Relaxed structures: NaMgAs

One point defect at a time was put into strained NaMgAs: Mg-on-Na antisite; As interstitial. The perfect cell has 24 atoms. Its lattice was held, and the atoms relaxed.

NaMgAs (P4/nmm), under -2.4% of biaxial strain in the (001) plane, relaxed in PBE (VASP):
{"group": "P4/nmm", "origin": 2, "cell": {"a": 4.313, "c": 7.281}, "sites": [["As", "2c", 0.25, 0.25, 0.7796], ["Mg", "2a", 0.25, 0.75, 0], ["Na", "2c", 0.25, 0.25, 0.3659]]}

A neutral Mg-on-Na antisite in NaMgAs (P4/nmm), under -2.4% of biaxial strain in the (001) plane, 24-atom cell, spin-polarized, relaxed in PBE (VASP):
{"group": "I4mm", "cell": {"a": 8.627, "c": 14.563}, "sites": [["As", "2a", 0, 0, 0.1198], ["As", "2a", 0, 0, 0.612], ["As", "4b", 0, 0.5, 0.1084], ["As", "8c", 0.2476, 0.2476, 0.3881], ["Mg", "2a", 0, 0, 0.3218], ["Mg", "8d", 0, 0.2482, 0.4997], ["Mg", "8d", 0, 0.2488, 0.9996], ["Na", "2a", 0, 0, 0.8173], ["Na", "4b", 0, 0.5, 0.3159], ["Na", "8c", 0.2498, 0.2498, 0.6827]]}

A neutral As interstitial in NaMgAs (P4/nmm), under -2.4% of biaxial strain in the (001) plane, 24-atom cell, spin-polarized, relaxed in PBE (VASP):
25
Lattice="0 -8.6266 0 8.6266 0 0 -4.3133 4.3133 7.2814" pbc="T T T"
Mg 2.106 -6.536 0.018
Mg 4.259 -4.336 0.006
Mg 2.096 -2.223 0.02
Mg 4.259 -0.11 0.006
Mg -0.072 -4.394 0.122
Mg -0.072 -0.051 0.122
As 2.142 -4.347 1.628
As 6.35 -4.067 1.619
As 6.35 -0.379 1.619
As 2.142 -0.098 1.628
As 6.877 -6.536 2.423
Na 4.095 -6.536 2.727
Na -0.051 -2.223 2.707
Na 4.223 -2.223 2.684
Na 0.866 -6.536 3.001
Na -2.233 -4.494 4.611
Na -2.233 0.048 4.611
Na 2.215 -4.206 4.668
Na 2.215 -0.24 4.668
As -0.052 -2.223 5.718
As 4.28 -2.223 5.716
As -0.084 2.09 5.689
As 4.316 2.09 5.674
Mg 2.139 2.09 7.033
Mg 2.103 -2.223 7.206
